Relaxed structures: La2Ni3MnGe4

In La2Ni3MnGe4, every Ge atom was replaced by Si, Ga, Sn or Pb. Each began in the structure of La2Ni3MnGe4, and the atoms and the lattice relaxed within its symmetry.

La2Ni3MnGe4 (P-4m2), spin-polarized, relaxed in PBEsol:
{"group": "P-4m2", "cell": {"a": 4.131, "c": 9.923}, "sites": [["Ge", "1c", 0.5, 0.5, 0.5], ["Ge", "1d", 0, 0, 0.5], ["Ge", "2g", 0, 0.5, 0.8667], ["La", "2g", 0, 0.5, 0.2562], ["Mn", "1a", 0, 0, 0], ["Ni", "1b", 0.5, 0.5, 0], ["Ni", "2g", 0, 0.5, 0.6218]]}

La2Ni3MnGe4 (P-4m2), spin-polarized, relaxed in HSE06:
{"group": "P-4m2", "cell": {"a": 4.208, "c": 10.065}, "sites": [["Ge", "1c", 0.5, 0.5, 0.5], ["Ge", "1d", 0, 0, 0.5], ["Ge", "2g", 0, 0.5, 0.8568], ["La", "2g", 0, 0.5, 0.2582], ["Mn", "1a", 0, 0, 0], ["Ni", "1b", 0.5, 0.5, 0], ["Ni", "2g", 0, 0.5, 0.6128]]}

La2Ni3MnSi4 (P-4m2), spin-polarized, relaxed in PBEsol:
{"group": "P-4m2", "cell": {"a": 4.027, "c": 9.806}, "sites": [["La", "2g", 0, 0.5, 0.2563], ["Mn", "1a", 0, 0, 0], ["Ni", "1b", 0.5, 0.5, 0], ["Ni", "2g", 0, 0.5, 0.62], ["Si", "1c", 0.5, 0.5, 0.5], ["Si", "1d", 0, 0, 0.5], ["Si", "2g", 0, 0.5, 0.8692]]}

La2Ni3MnSi4 (P-4m2), spin-polarized, relaxed in HSE06:
{"group": "P-4m2", "cell": {"a": 4.1, "c": 9.966}, "sites": [["La", "2g", 0, 0.5, 0.26], ["Mn", "1a", 0, 0, 0], ["Ni", "1b", 0.5, 0.5, 0], ["Ni", "2g", 0, 0.5, 0.6126], ["Si", "1c", 0.5, 0.5, 0.5], ["Si", "1d", 0, 0, 0.5], ["Si", "2g", 0, 0.5, 0.8575]]}

La2Ni3MnGa4 (P-4m2), spin-polarized, relaxed in PBEsol:
{"group": "P-4m2", "cell": {"a": 4.123, "c": 10.097}, "sites": [["Ga", "1c", 0.5, 0.5, 0.5], ["Ga", "1d", 0, 0, 0.5], ["Ga", "2g", 0, 0.5, 0.8684], ["La", "2g", 0, 0.5, 0.2512], ["Mn", "1a", 0, 0, 0], ["Ni", "1b", 0.5, 0.5, 0], ["Ni", "2g", 0, 0.5, 0.6278]]}

La2Ni3MnGa4 (P-4m2), spin-polarized, relaxed in HSE06:
{"group": "P-4m2", "cell": {"a": 4.233, "c": 10.247}, "sites": [["Ga", "1c", 0.5, 0.5, 0.5], ["Ga", "1d", 0, 0, 0.5], ["Ga", "2g", 0, 0.5, 0.8558], ["La", "2g", 0, 0.5, 0.2584], ["Mn", "1a", 0, 0, 0], ["Ni", "1b", 0.5, 0.5, 0], ["Ni", "2g", 0, 0.5, 0.6189]]}

La2Ni3MnSn4 (P-4m2), spin-polarized, not the ground state, relaxed in PBEsol:
{"group": "P-4m2", "cell": {"a": 4.411, "c": 10.42}, "sites": [["La", "2g", 0, 0.5, 0.2478], ["Mn", "1a", 0, 0, 0], ["Ni", "1b", 0.5, 0.5, 0], ["Ni", "2g", 0, 0.5, 0.624], ["Sn", "1c", 0.5, 0.5, 0.5], ["Sn", "1d", 0, 0, 0.5], ["Sn", "2g", 0, 0.5, 0.8654]]}

La2Ni3MnSn4 (P-4m2), spin-polarized, not the ground state, relaxed in HSE06:
{"group": "P-4m2", "cell": {"a": 4.463, "c": 10.616}, "sites": [["La", "2g", 0, 0.5, 0.2518], ["Mn", "1a", 0, 0, 0], ["Ni", "1b", 0.5, 0.5, 0], ["Ni", "2g", 0, 0.5, 0.6177], ["Sn", "1c", 0.5, 0.5, 0.5], ["Sn", "1d", 0, 0, 0.5], ["Sn", "2g", 0, 0.5, 0.8573]]}

La2Ni3MnPb4 (P-4m2), spin-polarized, not the ground state, unstable to distortion according to a learned potential, relaxed in r2SCAN:
{"group": "P-4m2", "cell": {"a": 4.583, "c": 10.71}, "sites": [["La", "2g", 0, 0.5, 0.248], ["Mn", "1a", 0, 0, 0], ["Ni", "1b", 0.5, 0.5, 0], ["Ni", "2g", 0, 0.5, 0.6223], ["Pb", "1c", 0.5, 0.5, 0.5], ["Pb", "1d", 0, 0, 0.5], ["Pb", "2g", 0, 0.5, 0.8621]]}

La2Ni3MnPb4 (P-4m2), spin-polarized, not the ground state, unstable to distortion according to a learned potential, relaxed in PBEsol:
{"group": "P-4m2", "cell": {"a": 4.543, "c": 10.491}, "sites": [["La", "2g", 0, 0.5, 0.2438], ["Mn", "1a", 0, 0, 0], ["Ni", "1b", 0.5, 0.5, 0], ["Ni", "2g", 0, 0.5, 0.6244], ["Pb", "1c", 0.5, 0.5, 0.5], ["Pb", "1d", 0, 0, 0.5], ["Pb", "2g", 0, 0.5, 0.8664]]}

La2Ni3MnPb4 (P-4m2), spin-polarized, not the ground state, unstable to distortion according to a learned potential, relaxed in HSE06:
{"group": "P-4m2", "cell": {"a": 4.586, "c": 10.711}, "sites": [["La", "2g", 0, 0.5, 0.2488], ["Mn", "1a", 0, 0, 0], ["Ni", "1b", 0.5, 0.5, 0], ["Ni", "2g", 0, 0.5, 0.6184], ["Pb", "1c", 0.5, 0.5, 0.5], ["Pb", "1d", 0, 0, 0.5], ["Pb", "2g", 0, 0.5, 0.8585]]}

La2Ni3MnSi4 (P-4m2), held on the lattice of La2Ni3MnGe4, spin-polarized, relaxed in r2SCAN:
{"group": "P-4m2", "cell": {"a": 4.192, "c": 10.071}, "sites": [["La", "2g", 0, 0.5, 0.2588], ["Mn", "1a", 0, 0, 0], ["Ni", "1b", 0.5, 0.5, 0], ["Ni", "2g", 0, 0.5, 0.6127], ["Si", "1c", 0.5, 0.5, 0.5], ["Si", "1d", 0, 0, 0.5], ["Si", "2g", 0, 0.5, 0.8643]]}

La2Ni3MnSi4 (P-4m2), held on the lattice of La2Ni3MnGe4, spin-polarized, relaxed in PBEsol:
{"group": "P-4m2", "cell": {"a": 4.131, "c": 9.923}, "sites": [["La", "2g", 0, 0.5, 0.257], ["Mn", "1a", 0, 0, 0], ["Ni", "1b", 0.5, 0.5, 0], ["Ni", "2g", 0, 0.5, 0.6168], ["Si", "1c", 0.5, 0.5, 0.5], ["Si", "1d", 0, 0, 0.5], ["Si", "2g", 0, 0.5, 0.8696]]}

La2Ni3MnSi4 (P-4m2), held on the lattice of La2Ni3MnGe4, spin-polarized, relaxed in HSE06:
{"group": "P-4m2", "cell": {"a": 4.208, "c": 10.064}, "sites": [["La", "2g", 0, 0.5, 0.2597], ["Mn", "1a", 0, 0, 0], ["Ni", "1b", 0.5, 0.5, 0], ["Ni", "2g", 0, 0.5, 0.6086], ["Si", "1c", 0.5, 0.5, 0.5], ["Si", "1d", 0, 0, 0.5], ["Si", "2g", 0, 0.5, 0.8576]]}
